Relaxed structures: Rh4CuAl3

Superlattices of Rh4CuAl3 and Pt4CuAl3 were built with (010) interfaces. Each has n planes of Rh and then n of Pt, and n was varied. Indices refer to the conventional cell of the ordered crystal (Pmmm). On the cubic axes of the simpler crystal in which Al and Cu aren't told apart, (010) is of the type {110}. Each stands free: its atoms and lattice relaxed, so the two kinds of layer share one in-plane lattice. The two pure crystals are given unstrained, in the same structure.

Rh4CuAl3 (Pmmm), relaxed in PBEsol (GPAW):
{"group": "Pmmm", "cell": {"a": 2.974, "b": 4.193, "c": 8.395}, "sites": [["Al", "1h", 0.5, 0.5, 0.5], ["Al", "2s", 0.5, 0, 0.2441], ["Cu", "1f", 0.5, 0.5, 0], ["Rh", "1a", 0, 0, 0], ["Rh", "1c", 0, 0, 0.5], ["Rh", "2r", 0, 0.5, 0.2544]]}

Pt2Rh2CuAl3 (Pmmm), 1 + 1 superlattice, relaxed in PBEsol (GPAW):
{"group": "Pmmm", "cell": {"a": 3.296, "b": 4.039, "c": 8.143}, "sites": [["Al", "1h", 0.5, 0.5, 0.5], ["Al", "2s", 0.5, 0, 0.2406], ["Cu", "1f", 0.5, 0.5, 0], ["Pt", "1a", 0, 0, 0], ["Pt", "1c", 0, 0, 0.5], ["Rh", "2r", 0, 0.5, 0.2549]]}

Pt2Rh2CuAl3 (Pmm2), 2 + 2 superlattice, relaxed in PBEsol (GPAW):
{"group": "Pmm2", "cell": {"a": 3.286, "b": 8.112, "c": 8.136}, "sites": [["Al", "1d", 0.5, 0.5, 0.2557], ["Al", "1d", 0.5, 0.5, 0.744], ["Al", "2h", 0.5, 0.239, 0.4938], ["Al", "2h", 0.5, 0.2412, 0.0068], ["Cu", "1c", 0.5, 0, 0.252], ["Cu", "1c", 0.5, 0, 0.7478], ["Pt", "1a", 0, 0, 0.9994], ["Pt", "1b", 0, 0.5, 0.998], ["Pt", "2g", 0, 0.2527, 0.7512], ["Rh", "1a", 0, 0, 0.5009], ["Rh", "1b", 0, 0.5, 0.5025], ["Rh", "2g", 0, 0.2547, 0.2481]]}

Pt2Rh2CuAl3 (Pmmm), 3 + 3 superlattice, relaxed in r2SCAN (VASP):
{"group": "Pmmm", "cell": {"a": 3.23, "b": 8.191, "c": 12.31}, "sites": [["Al", "1h", 0.5, 0.5, 0.5], ["Al", "2o", 0.5, 0.241, 0], ["Al", "2t", 0.5, 0.5, 0.1613], ["Al", "4v", 0.5, 0.2416, 0.3268], ["Cu", "1d", 0.5, 0, 0.5], ["Cu", "2s", 0.5, 0, 0.1648], ["Pt", "2n", 0, 0.2553, 0.5], ["Pt", "2q", 0, 0, 0.3342], ["Pt", "2r", 0, 0.5, 0.334], ["Rh", "1a", 0, 0, 0], ["Rh", "1e", 0, 0.5, 0], ["Rh", "4u", 0, 0.2551, 0.1675]]}

Pt2Rh2CuAl3 (Pmmm), 3 + 3 superlattice, relaxed in PBEsol (GPAW):
{"group": "Pmmm", "cell": {"a": 3.284, "b": 8.13, "c": 12.194}, "sites": [["Al", "1h", 0.5, 0.5, 0.5], ["Al", "2o", 0.5, 0.2398, 0], ["Al", "2t", 0.5, 0.5, 0.1613], ["Al", "4v", 0.5, 0.2409, 0.3266], ["Cu", "1d", 0.5, 0, 0.5], ["Cu", "2s", 0.5, 0, 0.165], ["Pt", "2n", 0, 0.2538, 0.5], ["Pt", "2q", 0, 0, 0.3345], ["Pt", "2r", 0, 0.5, 0.3342], ["Rh", "1a", 0, 0, 0], ["Rh", "1e", 0, 0.5, 0], ["Rh", "4u", 0, 0.2541, 0.1676]]}

Pt4CuAl3 (Pmmm), relaxed in PBEsol (GPAW):
{"group": "Pmmm", "cell": {"a": 3.564, "b": 3.964, "c": 7.924}, "sites": [["Al", "1h", 0.5, 0.5, 0.5], ["Al", "2s", 0.5, 0, 0.2368], ["Cu", "1f", 0.5, 0.5, 0], ["Pt", "1a", 0, 0, 0], ["Pt", "1c", 0, 0, 0.5], ["Pt", "2r", 0, 0.5, 0.253]]}
